Crystal record: Nb3Cr3N4 (P4mm)

Nb3Cr3N4 was derived from Nb3Mo3N4 (P4mm; itself made from Ta3Mo3N4 by substitution) by replacing Mo by Cr.

How was it computed?
The geometry is from PBEsol (VASP, 520 eV cutoff) under symmetry constraints. Values from the machine-learned potential PET-OMat-S follow a separate relaxation.

Computing times, on virtual CPUs of a shared server
Method | k-points | One run
PBEsol (VASP) | 10×10×2 | 4 min on 4 CPUs
PET-OMat-S | n/a | under 1 s on 1 CPU
One run is the wall time to compute the 10-atom cell from scratch, at fixed geometry with those k-points, plus any analysis of its bands, orbitals and charges, which differs between methods.

The spins were started parallel, and another order may lie lower.

Where are the atoms?
{"space_group": "P4mm (No. 99)", "abc_angstrom": [2.99, 2.99, 11.732], "angles": [90, 90, 90], "sites": [["N", "1b", 0.5, 0.5, 0.3254], ["N", "1a", 0, 0, 0.8332], ["N", "1a", 0, 0, 0.1665], ["N", "1b", 0.5, 0.5, 0.6694], ["Nb", "1a", 0, 0, 0.6406], ["Nb", "1a", 0, 0, 0.351], ["Nb", "1b", 0.5, 0.5, 0.8599], ["Cr", "1a", 0, 0, 0.0075], ["Cr", "1b", 0.5, 0.5, 0.4973], ["Cr", "1b", 0.5, 0.5, 0.1492]]}

What does the calculation predict?
Property | Method and value
Formation energy (eV/atom) | PET-OMat-S gives −0.666
Volume per atom (Å³) | PET-OMat-S gives 10.93
Bulk modulus (GPa) | PET-OMat-S gives 255

PBEsol in the program Quantum ESPRESSO has no result, as it failed a test of convergence.

What is known of its stability?
At 0 K, PET-OMat-S finds no imaginary vibration in a supercell of 40 atoms.